Computed properties of KLiPdF6 (P312)

This crystal was derived from RbLiPdF6 (P312) by replacing Rb by K.

Method
Structure relaxed by r2SCAN in our DFT code. Also run on that structure: the hybrid HSE06 (VASP) and RPA@r2SCAN (VASP). Relaxed separately: PBEsol (our DFT code).

Computing times, on virtual CPUs of a shared AMD EPYC server
Method | k-points | One run
r2SCAN (our DFT code) | 6×6×4 | 31 s on 1 CPU
PBEsol (our DFT code) | 6×6×4 | 29 s on 1 CPU
mBEEF (VASP) | 6×6×4 | not given
DD-RSH-CAM (our DFT code) | 3×3×3 | 43 s on 1 CPU
HSE06 (VASP) | 4×4×3 | not given
RPA@r2SCAN (VASP) | n/a | not given
PBEsol+DMFT (w2dynamics) | 8×8×8 | not given
One run is the wall time to compute the 9-atom cell from scratch, at fixed geometry with those k-points, plus any analysis of its bands, orbitals and charges, which differs between methods. One run of DD-RSH-CAM (our DFT code) leaves out the run for its permittivity. Semilocal runs correct the energies, forces and stresses of HSE06 (VASP) for a coarse k-mesh, and a single run's time leaves them out. The RPA's time for a cell covers about twenty starts of its program, on the primitive cell and several k-meshes, which count as one run. DMFT's k-points and times are for primitive cells, which can have fewer atoms, and one run covers its bands and all the iterations of its loop.

The RPA's numerical error is about 5 meV per atom in a crystal with a clear gap and 15 in one without, or at times three times that, so it doesn't resolve smaller differences. The HSE06 k-mesh is coarse, which can put its gap about 0.05 eV off.

Structure
The crystal is trigonal, P312 (No. 149), with a = 5.184 Å, c = 5.830 Å. Its sites are Li 1d (1/3, 2/3, 1/2); F 6l (0.6466, 0.0175, 0.315); K 1a (0, 0, 0); Pd 1f (2/3, 1/3, 1/2). K has 6 F at 2.63 Å; Li has 6 F at 2.04 Å; Pd has 6 F at 1.92 Å.

Stability
At 0 K, r2SCAN finds no imaginary vibration at the zone centre.

Properties
Property | Method and value
Band gap (eV) | r2SCAN gives 2.82, HSE06 gives 4.58, PBEsol gives 2.31
Formation energy (eV/atom) | r2SCAN gives −2.301, PBEsol gives −2.117, RPA@r2SCAN gives −2.165
Volume per atom (Å³) | r2SCAN gives 15.07, PBEsol gives 15.19
Mean static permittivity | r2SCAN gives 4.6, PBEsol gives 5.0
Bulk modulus (GPa) | PBEsol gives 28
Long-wavelength refractive index | r2SCAN gives 1.50, PBEsol gives 1.52
Shear modulus (GPa) | PBEsol gives 13
Debye temperature from elasticity (K) | PBEsol gives 270
Highest TO phonon at Γ (cm⁻¹) | r2SCAN gives 608, PBEsol gives 599

In r2SCAN the gap is nearly direct; the valence edge is mainly F p and Pd d; the conduction edge is mainly Pd d and F p. The hybrid DD-RSH-CAM in our DFT code disagrees on the band gap, giving 9.29 eV. Dynamical mean-field theory (PBEsol+DMFT in w2dynamics; U = 5.2 eV and J = 0.7 eV on Pd d; a static U of 12 eV on F p) describes the paramagnet at 600 K. Such results depend on U and J, and a gap is typically 0.6 eV off. The paramagnet is an insulator, whose states are 74% Pd d just below the gap and 65% just above. It has a gap of about 3.3 eV and no large unscreened d moment.